Relaxed structures: Co2Pt2NiAl5

In Co2Pt2NiAl5, a fraction x of the Co atoms was replaced by Cu. Every composition used one cell of 10 atoms with 2 of these sites, and the atoms and the lattice relaxed.

Co2Pt2NiAl5 (Amm2), spin-polarized, relaxed in HSE06:
{"group": "Amm2", "cell": {"a": 3.082, "b": 4.093, "c": 20.491}, "sites": [["Al", "2a", 0, 0, 0.0015], ["Al", "2a", 0, 0, 0.1935], ["Al", "2a", 0, 0, 0.4062], ["Al", "2a", 0, 0, 0.5925], ["Al", "2a", 0, 0, 0.8054], ["Co", "2b", 0.5, 0, 0.0991], ["Co", "2b", 0.5, 0, 0.4978], ["Ni", "2b", 0.5, 0, 0.9009], ["Pt", "2b", 0.5, 0, 0.3026], ["Pt", "2b", 0.5, 0, 0.7004]]}

Co2Pt2NiAl5 (Amm2), spin-polarized, relaxed in HSE12:
{"group": "Amm2", "cell": {"a": 3.074, "b": 4.103, "c": 20.567}, "sites": [["Al", "2a", 0, 0, 0.001], ["Al", "2a", 0, 0, 0.1943], ["Al", "2a", 0, 0, 0.4056], ["Al", "2a", 0, 0, 0.5931], ["Al", "2a", 0, 0, 0.8052], ["Co", "2b", 0.5, 0, 0.0995], ["Co", "2b", 0.5, 0, 0.4974], ["Ni", "2b", 0.5, 0, 0.9005], ["Pt", "2b", 0.5, 0, 0.3026], ["Pt", "2b", 0.5, 0, 0.7008]]}

CoCuPt2NiAl5 (Amm2), spin-polarized, relaxed in PBEsol:
{"group": "Amm2", "cell": {"a": 2.992, "b": 4.167, "c": 20.834}, "sites": [["Al", "2a", 0, 0, 0.198], ["Al", "2a", 0, 0, 0.4075], ["Al", "2a", 0, 0, 0.5926], ["Al", "2a", 0, 0, 0.8056], ["Al", "2a", 0, 0, 0.997], ["Co", "2b", 0.5, 0, 0.5001], ["Cu", "2b", 0.5, 0, 0.0948], ["Ni", "2b", 0.5, 0, 0.9029], ["Pt", "2b", 0.5, 0, 0.3049], ["Pt", "2b", 0.5, 0, 0.6966]]}

CoCuPt2NiAl5 (Amm2), spin-polarized, relaxed in HSE06:
{"group": "Amm2", "cell": {"a": 3.039, "b": 4.165, "c": 20.985}, "sites": [["Al", "2a", 0, 0, 0.2014], ["Al", "2a", 0, 0, 0.4061], ["Al", "2a", 0, 0, 0.5938], ["Al", "2a", 0, 0, 0.8041], ["Al", "2a", 0, 0, 0.9961], ["Co", "2b", 0.5, 0, 0.4996], ["Cu", "2b", 0.5, 0, 0.0946], ["Ni", "2b", 0.5, 0, 0.9028], ["Pt", "2b", 0.5, 0, 0.3072], ["Pt", "2b", 0.5, 0, 0.6943]]}

CoCuPt2NiAl5 (Amm2), spin-polarized, relaxed in HSE12:
{"group": "Amm2", "cell": {"a": 3.047, "b": 4.161, "c": 20.933}, "sites": [["Al", "2a", 0, 0, 0.2012], ["Al", "2a", 0, 0, 0.4056], ["Al", "2a", 0, 0, 0.5945], ["Al", "2a", 0, 0, 0.8041], ["Al", "2a", 0, 0, 0.9959], ["Co", "2b", 0.5, 0, 0.4996], ["Cu", "2b", 0.5, 0, 0.0945], ["Ni", "2b", 0.5, 0, 0.9025], ["Pt", "2b", 0.5, 0, 0.3068], ["Pt", "2b", 0.5, 0, 0.6953]]}

Cu2Pt2NiAl5 (Amm2), relaxed in PBEsol:
{"group": "Amm2", "cell": {"a": 3.205, "b": 4.068, "c": 20.428}, "sites": [["Al", "2a", 0, 0, 0.1996], ["Al", "2a", 0, 0, 0.4025], ["Al", "2a", 0, 0, 0.5966], ["Al", "2a", 0, 0, 0.8055], ["Al", "2a", 0, 0, 0.9971], ["Cu", "2b", 0.5, 0, 0.0952], ["Cu", "2b", 0.5, 0, 0.4996], ["Ni", "2b", 0.5, 0, 0.9048], ["Pt", "2b", 0.5, 0, 0.3031], ["Pt", "2b", 0.5, 0, 0.6958]]}
